Relaxed structures from a DFT study of Gd on Ti's site in TiO2 (I41/amd)

They can include metastable forms and reference structures, such as a clean host or a free molecule. Learned potentials proposed many of the starting structures, and made any amorphous part.

A periodic cell (GdO96Ti47, charge +3, atomic moments summing to 1.7 μB), relaxed in r2SCAN:
144
Lattice="0 -7.5551 9.58 0 7.5551 9.58 -11.3326 -7.5551 0" pbc="T T T"
O -3.724 -2.802 0.795
Ti -7.517 -4.727 1.224
O -5.638 -4.676 1.631
O -1.85 -0.776 1.601
O -9.316 -4.867 1.804
O -3.736 -4.771 3.181
O -0.005 -1.033 3.225
O -3.769 -0.933 3.176
O -7.422 -4.685 3.289
Ti -9.435 -8.521 3.618
Ti -5.669 -0.983 3.592
Ti -1.91 -0.966 3.612
Ti -5.555 -4.743 3.65
Ti -9.18 -4.791 3.755
O -0.002 2.726 3.834
O -9.458 -6.641 4.042
O -5.63 -6.647 4.003
O -1.933 -2.857 3.978
O -5.562 -2.848 4.027
O -1.874 0.915 4.035
O -9.441 -8.527 5.604
O -1.857 -4.77 5.563
O -5.651 -4.747 5.608
O -5.666 -0.972 5.583
O -1.894 -0.969 5.597
O -9.221 -4.733 5.678
O -2.109 2.82 5.679
Ti -9.433 -10.455 5.956
Ti -9.405 -6.665 6.023
Ti -5.683 -6.653 5.976
Ti -9.406 -2.854 6.006
Ti -1.908 -2.888 5.953
Ti -5.645 -2.846 6.001
Ti -5.65 0.903 5.975
Ti -1.928 0.896 6.02
O -0.004 -2.796 6.27
O -0.001 1.082 6.321
O -7.535 -6.703 6.402
O -3.791 -6.644 6.38
O -3.758 -2.864 6.413
O -7.524 -2.813 6.404
O -3.799 0.853 6.397
O -0.005 4.692 6.378
O -1.87 -6.593 7.904
O -9.442 -2.766 7.947
O -9.509 -10.463 7.959
O -5.656 -6.594 7.983
O -9.425 -6.5 7.965
O -1.835 -2.905 7.952
O -5.641 -2.814 8.007
O -5.676 0.958 7.98
O -1.908 1.051 7.961
O -1.895 4.792 7.952
Ti -0.004 -2.402 8.183
Ti 0 1.189 8.227
Ti -0.007 4.761 8.291
Ti -7.588 -10.398 8.393
Ti -7.533 -6.603 8.399
Ti -3.788 -6.593 8.386
Ti -7.521 -2.807 8.386
Ti -3.747 -2.836 8.394
Ti -7.542 0.956 8.389
Ti -3.8 0.955 8.397
O -11.331 -8.235 8.502
O -7.607 -8.504 8.783
O -3.762 -8.475 8.788
O -7.539 -4.7 8.784
O -3.746 -4.718 8.815
O -7.574 -0.926 8.789
O -3.724 -0.945 8.784
O -3.789 2.857 8.784
O -0.004 2.969 8.792
O -0.001 6.618 8.882
O -11.31 -12.644 9.057
O -0.044 -6.05 10.008
O -0.037 -2.454 10.066
O -0.007 1.046 10.261
O -7.618 -10.397 10.379
O -7.527 -6.606 10.363
O -3.844 -6.596 10.365
O -11.331 -2.838 10.447
O -7.628 -2.806 10.374
O -3.723 -2.834 10.38
O -7.481 0.951 10.364
O -3.825 0.953 10.36
Ti -7.556 -4.705 10.747
Ti -3.784 2.853 10.749
Ti -7.548 -8.502 10.759
Ti -3.779 -8.471 10.776
Ti -3.816 -4.719 10.804
Ti -7.567 -0.92 10.778
Ti -3.797 -0.941 10.762
Ti -0.011 -0.73 10.765
Ti -0.007 2.829 10.819
Ti -0.004 6.425 10.864
O -5.666 -8.514 11.181
O -9.447 -8.424 11.152
O -9.457 -4.731 11.173
O -5.702 -4.673 11.204
O -5.679 -0.968 11.183
O -9.492 -0.766 11.185
O -1.905 -0.848 11.162
O -1.889 2.831 11.175
Gd -11.32 -11.675 11.274
O -2.013 -4.833 11.386
O -0.008 -0.974 12.679
O -7.564 -8.63 12.757
O -7.606 -4.758 12.758
O -3.784 -1.062 12.761
O -7.576 -0.946 12.758
O -0.006 2.8 12.764
O -3.917 -4.718 12.864
Ti -9.432 -8.551 13.128
Ti -1.919 -0.99 13.136
Ti -9.456 -4.751 13.155
Ti -5.786 -4.743 13.221
Ti -5.678 -0.985 13.173
Ti -1.887 2.807 13.16
Ti -2.155 -4.795 13.328
O -9.612 -10.468 13.511
O -9.431 -6.659 13.53
O -1.749 -2.908 13.524
O -1.908 0.899 13.534
O -5.732 -6.647 13.583
O -9.42 -2.859 13.564
O -5.767 -2.852 13.605
O -9.366 -8.563 15.098
O -9.48 -4.777 15.144
O -1.971 -1.001 15.108
O -5.68 -4.749 15.185
O -5.671 -0.975 15.163
Ti -9.353 -6.666 15.486
Ti -1.981 0.897 15.486
Ti -5.691 -2.852 15.581
Ti -1.934 -2.852 15.576
O -0.001 0.73 15.799
O -7.545 -6.645 15.96
O -7.581 -2.871 15.994
O -3.812 -2.816 15.985
O -9.461 -6.607 17.489
Ti -11.331 -6.855 17.631
O -5.695 -2.819 17.587
Ti -3.811 -2.806 17.967
O -7.59 -4.725 18.394

A periodic cell (GdO96Ti47, atomic moments summing to 0.8 μB), relaxed in r2SCAN:
144
Lattice="0 -7.5551 9.58 0 7.5551 9.58 -11.3326 -7.5551 0" pbc="T T T"
O -3.782 -2.829 0.8
Ti -7.486 -4.727 1.267
O -1.889 -0.961 1.611
O -5.622 -4.722 1.654
O -11.331 -8.49 3.175
O -3.742 -4.725 3.206
O -3.779 -0.928 3.193
O -7.469 -4.732 3.288
Ti -9.438 -8.49 3.601
Ti -5.666 -0.945 3.608
Ti -1.891 -0.937 3.597
Ti -9.43 -4.722 3.667
Ti -5.639 -4.724 3.656
O -9.417 -6.617 4.019
O -5.615 -6.622 4.035
O -5.622 -2.825 4.033
O -1.892 -2.831 3.999
O -1.914 0.937 4.019
O -9.41 -8.496 5.593
O -9.362 -4.722 5.642
O -5.635 -4.723 5.631
O -1.855 -4.723 5.587
O -5.666 -0.946 5.603
O -1.922 -0.943 5.59
O -1.97 2.831 5.643
Ti -9.437 -10.389 5.969
Ti -9.412 -6.614 5.999
Ti -5.649 -6.62 6.01
Ti -9.415 -2.832 5.998
Ti -5.654 -2.825 6.007
Ti -1.902 -2.834 5.968
Ti -5.676 0.934 6.009
Ti -1.914 0.941 5.997
O 0 -2.71 6.315
O -11.331 -6.58 6.358
O -7.528 -6.631 6.412
O -3.763 -6.619 6.421
O -11.331 -2.867 6.359
O -7.531 -2.818 6.413
O -3.768 -2.829 6.418
O -3.8 0.927 6.413
O -9.463 -10.471 7.983
O -9.427 -6.565 7.969
O -5.653 -6.626 8.008
O -1.868 -6.532 7.982
O -9.43 -2.863 7.972
O -1.875 -2.888 7.975
O -5.655 -2.817 8.005
O -5.676 0.928 8.006
O -1.899 0.971 7.971
O -1.902 4.679 7.97
Ti -11.331 -6.547 8.313
Ti -0.001 -2.643 8.276
Ti 0.001 4.656 8.313
Ti -7.554 -10.407 8.411
Ti -7.548 -6.615 8.398
Ti -3.777 -6.593 8.409
O 0.001 -4.722 8.384
Ti -7.548 -2.835 8.399
Ti -3.781 -2.84 8.411
Ti -3.782 0.947 8.399
Ti -7.55 0.953 8.412
O -11.301 -8.39 8.674
O -0.019 6.5 8.674
O -7.603 -8.509 8.798
O -3.729 -8.49 8.798
O -11.331 -4.723 8.783
O -7.536 -4.724 8.803
O -3.785 -4.717 8.828
O -7.589 -0.941 8.802
O -3.741 -0.948 8.801
O -3.792 2.835 8.802
O -11.307 -14.347 10.194
O -0.035 -2.654 10.194
O -11.33 -2.861 10.339
O -0.004 0.97 10.339
O -7.521 -10.392 10.391
O -7.551 -6.616 10.38
O -3.806 -6.608 10.392
O -7.547 -2.835 10.381
O -3.801 -2.831 10.394
O -7.537 0.942 10.395
O -3.784 0.946 10.381
Gd 0 -4.723 10.749
Ti -7.551 -8.506 10.787
Ti -3.779 -8.494 10.787
Ti -7.569 -4.726 10.788
Ti -3.847 -4.719 10.844
Ti -11.331 -1.011 10.773
Ti -7.551 -0.947 10.791
Ti -3.78 -0.943 10.791
Ti 0.001 -0.881 10.773
Ti -3.762 2.836 10.788
Ti 0 2.832 10.788
O -9.442 -8.489 11.191
O -5.665 -8.499 11.196
O -9.45 -4.724 11.186
O -5.709 -4.723 11.236
O -9.439 -0.976 11.195
O -5.666 -0.942 11.201
O -1.893 -0.913 11.196
O -1.881 2.834 11.186
O -9.283 -12.259 11.338
O -2.051 -4.728 11.338
O -7.553 -8.516 12.773
O -7.589 -4.721 12.786
O -3.779 -0.967 12.777
O 0.001 -0.955 12.755
O -7.552 -0.926 12.778
O 0.001 2.831 12.763
O -3.861 -4.721 12.87
O -11.331 -12.279 13.013
Ti -9.44 -8.508 13.177
Ti -9.449 -4.721 13.177
Ti -5.697 -4.723 13.237
Ti -1.914 -4.722 13.247
Ti -1.893 -0.954 13.18
Ti -5.666 -0.945 13.193
Ti -1.885 2.831 13.177
O -9.414 -10.381 13.601
O -9.439 -6.615 13.579
O -5.711 -6.621 13.614
O -9.441 -2.829 13.583
O -5.713 -2.825 13.615
O -1.911 -2.828 13.6
O -1.89 0.938 13.583
O -9.41 -8.502 15.171
O -9.477 -4.723 15.166
O -5.697 -4.723 15.211
O -1.921 -0.95 15.173
O -5.666 -0.946 15.186
Ti -9.428 -6.613 15.549
Ti -1.892 0.943 15.549
Ti -5.681 -2.826 15.591
Ti -1.916 -2.832 15.58
O -11.33 -6.736 15.895
O -7.563 -6.618 15.999
O -7.568 -2.827 16.001
O -3.802 -2.816 15.992
O -9.456 -6.554 17.556
O -5.677 -2.817 17.588
Ti -11.33 -6.803 17.856
Ti -3.782 -2.829 17.978
O -7.544 -4.727 18.408

A periodic cell (GdO96Ti47, charge +2, atomic moments summing to 0.9 μB), relaxed in r2SCAN:
144
Lattice="0 -7.5551 9.58 0 7.5551 9.58 -11.3326 -7.5551 0" pbc="T T T"
O -3.81 -2.824 0.804
Ti -7.52 -4.722 1.208
O -5.646 -4.719 1.628
O -1.907 -0.999 1.624
O -3.762 -4.72 3.19
O -3.777 -0.905 3.183
O -0.012 -0.879 3.189
O -7.455 -4.733 3.256
Ti -9.454 -8.491 3.597
O -11.244 -4.716 3.555
Ti -5.612 -4.722 3.64
Ti -1.888 -0.948 3.592
Ti -9.267 -4.721 3.699
O -9.372 -6.617 4.028
O -5.622 -6.633 4
O -5.635 -2.811 3.998
O -1.894 -2.824 3.985
O -1.911 0.962 4.107
O -9.427 -8.504 5.589
O -5.665 -4.721 5.601
O -1.915 -4.723 5.569
O -1.91 -0.975 5.604
O -5.696 -0.911 5.562
O -9.369 -4.721 5.657
O -1.803 2.83 5.914
Ti -9.444 -10.372 5.984
Ti -9.434 -6.621 6.006
Ti -5.688 -6.631 5.966
Ti -1.885 -2.859 5.976
Ti -9.436 -2.819 6.004
Ti -5.692 -2.812 5.965
Ti -5.675 0.941 6.009
Ti -1.901 0.81 6.126
O -0.011 -2.803 6.35
O -11.321 -6.657 6.405
O -3.792 -6.651 6.361
O -7.546 -6.646 6.396
O -11.322 -2.795 6.402
O -7.547 -2.796 6.398
O -3.795 -2.795 6.361
O -3.789 0.957 6.421
O -1.909 -6.595 7.948
O -1.912 -2.842 7.945
O -9.445 -10.385 7.965
O -5.675 -6.662 7.965
O -9.417 -6.55 7.986
O -9.418 -2.882 7.987
O -5.675 -2.772 7.964
O -1.9 0.871 8.042
O -5.681 0.95 7.98
O -1.901 4.794 8.042
Ti -3.783 -6.694 8.3
Ti -0.006 -2.845 8.336
Ti -3.787 -2.745 8.3
Ti -7.579 -10.392 8.39
Ti -11.292 -6.623 8.378
Ti -7.541 -6.636 8.384
Ti -11.296 -2.826 8.375
Ti -7.544 -2.805 8.383
Ti -7.575 0.949 8.391
Ti -3.805 0.963 8.404
O -11.315 -12.274 8.622
O -3.953 -4.72 8.64
O -11.238 -8.458 8.739
O -11.249 -0.984 8.733
O -7.579 -8.504 8.794
O -3.806 -8.505 8.79
O -7.512 -4.718 8.802
O -7.578 -0.937 8.797
O -3.804 -0.934 8.79
O -3.769 2.836 8.8
O -0.031 2.834 8.781
O -0.212 -6.739 10.26
O -3.738 -6.572 10.329
O -3.757 -2.864 10.328
O -0.232 -2.703 10.256
O -7.521 -10.384 10.378
O -7.586 -6.609 10.374
O -7.581 -2.831 10.379
O -7.527 0.943 10.378
O -3.813 0.939 10.381
O -0.013 0.955 10.368
O -0.014 4.713 10.367
Ti -4.12 -4.721 10.456
Ti -7.694 -4.72 10.715
Ti -0.058 2.834 10.725
Ti -7.565 -8.503 10.785
Ti -3.777 -8.5 10.79
Ti -7.563 -0.94 10.787
Ti -3.778 -0.937 10.789
Ti -0.005 -0.913 10.751
Ti -3.799 2.836 10.78
Ti -0.004 6.578 10.753
Gd -0.077 -4.721 10.916
O -9.457 -8.542 11.19
O -5.665 -8.461 11.18
O -9.492 -4.718 11.187
O -5.666 -0.977 11.182
O -9.456 -0.906 11.188
O -1.909 -0.886 11.206
O -1.911 2.832 11.173
O -9.327 -12.268 11.323
O -5.757 -4.723 11.252
O -2.468 -4.686 11.651
O -3.386 -4.771 12.649
O -7.552 -8.442 12.767
O -7.663 -4.723 12.823
O -7.551 -0.992 12.77
O -3.777 -0.984 12.764
O -0.012 -1.017 12.771
O -0.05 2.836 12.759
Ti -9.455 -8.502 13.178
Ti -5.668 -8.476 13.162
Ti -9.586 -4.718 13.222
Ti -5.943 -4.723 13.23
Ti -5.667 -0.968 13.164
Ti -1.889 -0.947 13.174
Ti -1.914 2.831 13.165
O -9.36 -10.379 13.608
O -9.498 -6.615 13.575
O -5.565 -6.558 13.555
O -5.566 -2.887 13.554
O -9.496 -2.825 13.574
O -1.891 0.932 13.567
Ti -1.601 -4.722 13.715
O -1.931 -2.856 13.693
O -5.697 -0.978 15.143
O -9.432 -8.491 15.17
O -9.482 -4.72 15.162
O -5.735 -4.723 15.17
O -1.905 -0.916 15.188
Ti -9.441 -6.62 15.564
Ti -5.678 -2.832 15.589
Ti -1.876 0.968 15.557
Ti -1.906 -2.702 15.705
O -0.009 0.916 15.931
O -7.559 -6.601 15.969
O -7.558 -2.847 15.97
O -3.791 -2.847 16.003
O -9.445 -6.609 17.547
O -5.682 -2.838 17.561
Ti -0.003 0.944 17.92
Ti -3.809 -2.846 17.986
O -7.573 -4.722 18.391

A periodic cell (GdO48Ti23, charge +3), relaxed in HSE06:
72
Lattice="0 0 9.58 -7.5551 7.5551 0 -9.4438 -1.8888 4.79" pbc="T T T"
Ti -3.86 2.842 1.227
Ti -7.511 6.287 1.218
O -9.363 6.782 1.51
O -5.738 2.81 1.663
O -7.513 6.693 3.124
O -11.297 6.763 3.126
O -7.699 2.69 3.175
O -3.974 2.84 3.309
Ti -9.501 3.304 3.412
Ti -9.402 6.88 3.453
Ti -5.588 -0.962 3.592
Ti -5.849 2.784 3.641
O -9.417 5.003 3.704
O -5.765 0.903 4.041
O -1.821 1.091 4.002
O -13.165 4.707 3.998
O -5.809 4.681 4.01
O -9.377 0.449 4.216
O -9.47 -0.478 5.151
O -9.458 3.217 5.285
O -9.488 6.708 5.461
O -5.608 -0.97 5.553
O -13.279 2.827 5.578
O -5.764 2.792 5.604
Ti -5.634 0.887 6.001
Ti -1.935 1.02 5.988
Ti -13.218 4.706 5.963
Ti -5.665 4.661 5.993
Ti -9.473 4.946 5.994
O -15.123 4.743 6.347
O -3.759 0.933 6.415
Gd -9.446 1.464 6.372
O -11.336 4.785 6.397
O -7.556 4.803 6.432
O -7.414 0.757 6.609
O -11.521 0.945 6.618
O -1.805 0.906 7.911
O -13.23 4.657 7.942
O -9.454 4.683 7.905
O -5.68 4.591 7.991
O -5.52 0.998 8.066
Ti -7.552 4.56 8.329
Ti -3.665 0.979 8.421
Ti -15.098 4.642 8.364
Ti -11.358 4.765 8.366
Ti -7.271 0.81 8.494
Ti -11.674 1.031 8.518
O -9.428 0.935 8.557
O -7.45 -1.014 8.806
O -7.657 2.721 8.769
O -3.641 2.845 8.84
O -11.324 2.858 8.786
O -11.271 6.623 8.779
O -7.531 6.471 8.86
O -15.051 4.648 10.331
O -11.31 4.748 10.347
O -3.817 0.956 10.357
O -7.564 4.577 10.412
O -7.411 0.842 10.452
O -11.495 0.985 10.464
Ti -11.285 6.633 10.74
Ti -7.408 -1.081 10.753
Ti -7.598 2.631 10.803
Ti -11.37 2.884 10.778
O -9.398 -1.089 11.042
O -9.481 2.837 11.091
O -5.6 -1.024 11.184
O -13.253 2.856 11.213
O -7.519 -1.086 12.713
O -11.32 2.861 12.738
Ti -9.363 -1.332 12.834
Ti -13.23 2.823 13.18

A periodic cell (GdO48Ti23, charge +2, net moment 1 μB), relaxed in HSE06:
72
Lattice="0 0 9.58 -7.5551 7.5551 0 -9.4438 -1.8888 4.79" pbc="T T T"
Ti -4.132 2.882 0.864
Ti -7.544 6.55 1.156
O -9.444 6.622 1.611
O -5.75 2.863 1.685
O -3.342 2.798 3.023
O -7.536 6.642 3.147
O -7.667 2.843 3.246
O -11.318 6.687 3.167
Ti -5.638 -0.872 3.568
Ti -9.599 2.795 3.571
Ti -5.972 2.849 3.645
Ti -9.418 6.588 3.564
O -9.498 0.945 3.803
O -9.431 4.79 3.943
O -5.595 1.002 3.988
O -5.627 4.689 3.962
O -13.242 4.775 3.985
O -1.85 0.987 4.094
O -9.491 -1.105 5.432
O -9.714 2.953 5.45
O -5.67 -0.907 5.546
O -13.272 2.846 5.513
O -5.696 2.839 5.563
O -9.478 6.597 5.575
Ti -9.486 4.73 5.945
Ti -5.615 0.959 6.005
Ti -5.724 4.733 5.963
Ti -13.24 4.785 5.975
Ti -1.857 0.816 6.053
Gd -9.488 0.916 6.107
O -3.744 0.952 6.405
O -15.108 4.723 6.381
O -7.608 4.673 6.354
O -11.377 4.791 6.413
O -7.411 0.977 6.54
O -11.915 1.033 6.841
O -9.484 4.619 7.938
O -13.227 4.7 7.948
O -5.709 4.741 7.914
O -5.561 0.884 8.023
O -1.855 0.888 7.982
O -9.339 0.967 8.325
Ti -7.614 4.736 8.337
Ti -3.698 0.87 8.353
Ti -15.115 4.72 8.364
Ti -11.359 4.73 8.363
Ti -7.362 0.92 8.475
O -3.905 2.861 8.668
O -7.549 6.529 8.7
O -7.473 -0.964 8.817
O -7.459 2.811 8.841
O -11.285 6.6 8.798
Ti -11.01 0.95 8.908
O -11.384 2.835 8.894
O -3.74 1.011 10.328
O -15.133 4.693 10.331
O -7.594 4.704 10.332
O -7.516 0.933 10.435
O -11.368 4.789 10.382
O -11.237 0.963 10.652
Ti -7.688 2.833 10.718
Ti -7.532 -0.972 10.773
Ti -11.418 3.006 10.826
Ti -11.311 6.666 10.796
O -9.409 -1.031 11.156
O -5.641 -0.923 11.188
O -13.27 2.882 11.161
O -9.487 2.915 11.162
O -7.523 -0.923 12.751
O -11.418 2.914 12.76
Ti -9.383 -0.952 13.121
Ti -13.321 2.972 13.113

A periodic cell (GdO48Ti23, charge +1), relaxed in HSE06:
72
Lattice="0 0 9.58 -7.5551 7.5551 0 -9.4438 -1.8888 4.79" pbc="T T T"
Ti -4.027 2.879 1.014
Ti -7.545 6.551 1.16
O -9.443 6.634 1.608
O -5.726 2.86 1.692
O -3.402 2.767 2.958
O -7.537 6.638 3.145
O -7.642 2.85 3.238
O -11.327 6.681 3.172
Ti -5.645 -0.892 3.576
Ti -9.579 2.808 3.567
Ti -5.933 2.845 3.631
Ti -9.425 6.606 3.564
O -9.499 0.95 3.794
O -9.429 4.801 3.941
O -5.627 0.992 3.997
O -5.635 4.698 3.975
O -13.233 4.765 3.992
O -1.829 0.957 4.096
O -9.456 -1.109 5.423
O -9.632 2.963 5.442
O -13.308 2.864 5.529
O -5.678 -0.912 5.554
O -5.686 2.839 5.568
O -9.487 6.604 5.583
Ti -9.475 4.746 5.947
Ti -1.876 0.852 6.04
Ti -5.636 0.957 6.014
Ti -5.703 4.728 5.969
Ti -13.239 4.769 5.977
Gd -9.554 0.918 6.094
O -3.762 0.947 6.414
O -15.109 4.728 6.391
O -7.59 4.695 6.362
O -11.37 4.771 6.409
O -7.443 0.966 6.538
O -11.766 1.027 6.787
O -9.476 4.638 7.937
O -5.693 4.697 7.927
O -5.582 0.931 8.025
O -1.863 0.888 7.979
O -13.23 4.717 7.955
O -9.393 0.965 8.316
Ti -7.605 4.734 8.336
Ti -3.72 0.906 8.376
Ti -15.115 4.721 8.367
Ti -11.355 4.736 8.366
Ti -7.416 0.925 8.453
O -3.783 2.863 8.75
O -7.543 6.528 8.697
O -7.488 -0.956 8.815
Ti -11.123 0.947 8.793
O -7.496 2.809 8.836
O -11.292 6.606 8.796
O -11.372 2.866 8.89
O -3.795 0.976 10.332
O -15.131 4.698 10.337
O -7.58 4.702 10.336
O -7.513 0.936 10.433
O -11.361 4.784 10.386
O -11.323 0.964 10.58
Ti -7.665 2.829 10.722
Ti -7.538 -0.968 10.775
Ti -11.407 2.979 10.808
Ti -11.321 6.664 10.791
O -9.42 -1.01 11.152
O -5.651 -0.941 11.193
O -13.262 2.888 11.176
O -9.474 2.897 11.158
O -7.532 -0.935 12.747
O -11.399 2.919 12.759
Ti -9.398 -0.95 13.114
Ti -13.301 2.922 13.145

A periodic cell (GdO48Ti23, net moment 1 μB), relaxed in HSE06:
72
Lattice="0 0 9.58 -7.5551 7.5551 0 -9.4438 -1.8888 4.79" pbc="T T T"
Ti -7.535 6.538 1.179
Ti -3.842 2.849 1.257
O -9.437 6.633 1.597
O -5.704 2.848 1.665
O -7.541 6.7 3.14
O -7.616 2.766 3.192
O -11.334 6.666 3.176
O -3.869 2.839 3.286
Ti -9.463 3.086 3.472
Ti -9.435 6.729 3.548
Ti -5.65 -0.936 3.609
Ti -5.679 2.805 3.652
O -9.405 4.871 3.883
O -1.921 1.003 4.034
O -13.214 4.724 4.017
O -5.747 4.717 4.02
O -5.708 0.925 4.057
O -9.388 -1.142 5.368
O -9.511 3.027 5.371
O -9.465 6.644 5.545
O -5.656 -0.951 5.588
O -13.247 2.843 5.586
O -5.641 2.822 5.606
Gd -9.442 0.941 5.932
Ti -1.872 0.977 6.001
Ti -13.219 4.721 5.997
Ti -5.662 4.712 5.991
Ti -9.457 4.792 5.967
Ti -5.597 0.924 6.054
O -3.735 0.936 6.449
O -15.1 4.684 6.411
O -7.559 4.702 6.385
O -11.34 4.775 6.41
O -7.389 0.945 6.565
O -11.498 0.973 6.562
O -9.455 4.622 7.928
O -1.825 1.006 7.975
O -13.22 4.716 7.974
O -5.661 4.657 7.963
O -5.57 0.924 8.072
O -9.443 0.938 8.198
Ti -7.564 4.606 8.336
Ti -3.772 0.974 8.437
Ti -15.109 4.694 8.385
Ti -11.334 4.755 8.382
Ti -7.571 0.9 8.451
Ti -11.348 0.994 8.451
O -7.579 6.46 8.669
O -7.494 -0.971 8.824
O -7.507 2.777 8.831
O -11.377 2.862 8.824
O -3.722 2.854 8.849
O -11.235 6.617 8.811
O -7.537 4.689 10.335
O -7.549 0.919 10.437
O -11.347 0.972 10.433
O -3.804 0.956 10.396
O -15.074 4.693 10.365
O -11.377 4.751 10.363
Ti -7.514 -0.975 10.774
Ti -7.564 2.8 10.792
Ti -11.364 2.865 10.776
Ti -11.327 6.619 10.782
O -9.424 -1.069 11.103
O -9.459 2.966 11.106
O -5.654 -0.954 11.209
O -13.229 2.854 11.209
O -11.337 2.845 12.749
O -7.549 -0.959 12.751
Ti -9.424 -1.198 13.048
O -9.442 0.945 13.15
Ti -13.239 2.831 13.191

A periodic cell (GdO48Ti23, charge -1), relaxed in HSE06:
72
Lattice="0 0 9.58 -7.5551 7.5551 0 -9.4438 -1.8888 4.79" pbc="T T T"
Ti -7.54 6.554 1.142
Ti -3.832 2.847 1.253
O -5.687 2.841 1.644
O -9.438 6.607 1.587
O -7.538 6.682 3.135
O -7.582 2.868 3.159
O -11.337 6.657 3.169
O -3.876 2.83 3.288
Ti -9.457 2.842 3.496
Ti -9.429 6.628 3.548
Ti -5.656 -0.939 3.599
Ti -5.69 2.817 3.638
O -9.438 0.943 3.71
O -9.425 4.821 3.899
O -5.733 0.929 4.047
O -1.922 0.973 4.026
O -13.216 4.721 4.015
O -5.715 4.728 4.018
O -9.434 -1.122 5.387
O -9.501 3.009 5.388
O -9.456 6.633 5.542
O -5.65 -0.949 5.579
O -13.252 2.842 5.578
O -5.666 2.826 5.597
Ti -9.456 4.777 5.929
Gd -9.442 0.942 5.987
Ti -5.608 0.93 6.047
Ti -1.881 0.951 5.987
Ti -13.22 4.722 5.988
Ti -5.67 4.717 5.986
O -3.755 0.948 6.432
O -15.104 4.704 6.397
O -7.564 4.721 6.375
O -11.341 4.761 6.399
O -7.378 0.937 6.59
O -11.508 0.976 6.587
O -1.858 0.896 7.942
O -9.457 4.641 7.925
O -13.221 4.715 7.961
O -5.658 4.662 7.954
O -5.561 0.933 8.075
O -9.439 0.94 8.265
Ti -7.57 4.698 8.338
Ti -3.76 0.959 8.427
Ti -15.115 4.712 8.377
Ti -11.327 4.734 8.376
Ti -7.551 0.934 8.482
Ti -11.359 0.952 8.478
O -7.545 6.508 8.686
O -7.492 -0.967 8.823
O -7.506 2.805 8.823
O -3.698 2.848 8.841
O -11.381 2.854 8.821
O -11.27 6.603 8.811
O -7.553 4.7 10.332
O -7.511 0.93 10.447
O -11.384 0.96 10.443
O -3.782 0.952 10.39
O -15.097 4.704 10.361
O -11.358 4.74 10.36
Ti -7.523 -0.973 10.779
Ti -7.56 2.826 10.78
Ti -11.362 2.864 10.776
Ti -11.326 6.615 10.778
O -9.428 -0.989 11.109
O -9.459 2.884 11.111
O -5.647 -0.956 11.196
O -13.24 2.854 11.194
O -7.532 -1.006 12.734
O -11.355 2.887 12.731
Ti -9.436 -0.968 13.074
Ti -13.233 2.829 13.178

A periodic cell (GdO48Ti23, charge +3, net moment 2 μB), relaxed in DD-RSH-CAM:
72
Lattice="0 0 9.58 -7.5551 7.5551 0 -9.4438 -1.8888 4.79" pbc="T T T"
Ti -3.869 2.842 1.224
Ti -7.515 6.274 1.232
O -9.368 6.753 1.532
O -5.739 2.797 1.669
O -7.516 6.691 3.119
O -11.304 6.751 3.118
O -7.691 2.73 3.168
O -3.976 2.844 3.3
Ti -9.5 3.317 3.407
Ti -9.412 6.864 3.466
Ti -5.596 -0.962 3.591
Ti -5.835 2.791 3.644
O -9.428 5.007 3.725
O -1.862 1.079 4.008
O -13.17 4.708 4.009
O -5.794 4.686 4.022
O -5.769 0.905 4.054
O -9.37 0.431 4.187
O -9.461 -0.482 5.112
O -9.463 3.229 5.273
O -5.62 -0.968 5.544
O -9.474 6.71 5.469
O -13.273 2.829 5.569
O -5.746 2.799 5.593
Ti -5.623 0.892 5.999
Ti -1.938 1.016 5.977
Ti -13.218 4.711 5.965
Ti -5.661 4.672 5.992
Ti -9.475 4.949 5.998
Gd -9.45 1.451 6.338
O -3.755 0.942 6.423
O -15.126 4.721 6.362
O -11.337 4.789 6.41
O -7.556 4.789 6.445
O -7.397 0.794 6.621
O -11.536 0.951 6.632
O -1.803 0.891 7.895
O -13.229 4.67 7.934
O -9.45 4.67 7.896
O -5.676 4.613 7.981
O -5.507 0.965 8.064
Ti -7.541 4.559 8.334
Ti -3.662 0.968 8.424
Ti -15.095 4.652 8.368
Ti -11.357 4.758 8.371
Ti -7.255 0.82 8.495
O -9.429 0.939 8.54
Ti -11.682 1.02 8.52
O -7.455 -1.007 8.809
O -7.617 2.725 8.789
O -3.659 2.841 8.85
O -11.344 2.852 8.801
O -11.262 6.615 8.793
O -7.535 6.467 8.877
O -3.793 0.955 10.349
O -15.052 4.656 10.324
O -11.317 4.747 10.34
O -7.43 0.85 10.441
O -7.564 4.572 10.406
O -11.479 0.988 10.453
Ti -7.416 -1.07 10.744
Ti -11.298 6.63 10.742
Ti -7.595 2.645 10.805
Ti -11.372 2.881 10.778
O -9.401 -1.09 11.05
O -9.482 2.845 11.106
O -5.608 -1.007 11.188
O -13.25 2.851 11.224
O -7.524 -1.1 12.693
O -11.318 2.873 12.731
Ti -9.368 -1.352 12.83
Ti -13.227 2.823 13.182
